Relaxed structures: HfZr3N4

In HfZr3N4, every Hf atom was replaced by Ti, V or Nb. Each began in the structure of HfZr3N4, and the atoms and the lattice relaxed within its symmetry.

TiZr3N4 (Cmmm), relaxed in PBE (VASP):
{"group": "Cmmm", "cell": {"a": 6.383, "b": 9.043, "c": 3.203}, "sites": [["N", "4h", 0.2403, 0.5, 0.5], ["N", "4i", 0, 0.255, 0], ["Ti", "2b", 0, 0.5, 0], ["Zr", "2a", 0, 0, 0], ["Zr", "4f", 0.25, 0.25, 0.5]]}

VZr3N4 (Cmmm), spin-polarized, relaxed in PBE (VASP):
{"group": "Cmmm", "cell": {"a": 6.327, "b": 9.004, "c": 3.221}, "sites": [["N", "4h", 0.2422, 0.5, 0.5], ["N", "4i", 0, 0.2531, 0], ["V", "2b", 0, 0.5, 0], ["Zr", "2a", 0, 0, 0], ["Zr", "4f", 0.25, 0.25, 0.5]]}

NbZr3N4 (Cmmm), relaxed in PBE (VASP):
{"group": "Cmmm", "cell": {"a": 6.43, "b": 9.093, "c": 3.223}, "sites": [["N", "4h", 0.2483, 0.5, 0.5], ["N", "4i", 0, 0.2502, 0], ["Nb", "2b", 0, 0.5, 0], ["Zr", "2a", 0, 0, 0], ["Zr", "4f", 0.25, 0.25, 0.5]]}

VZr3N4 (Cmmm), held on the lattice of HfZr3N4, spin-polarized, relaxed in PBE (VASP):
{"group": "Cmmm", "cell": {"a": 6.482, "b": 9.166, "c": 3.238}, "sites": [["N", "4h", 0.2445, 0.5, 0.5], ["N", "4i", 0, 0.2518, 0], ["V", "2b", 0, 0.5, 0], ["Zr", "2a", 0, 0, 0], ["Zr", "4f", 0.25, 0.25, 0.5]]}
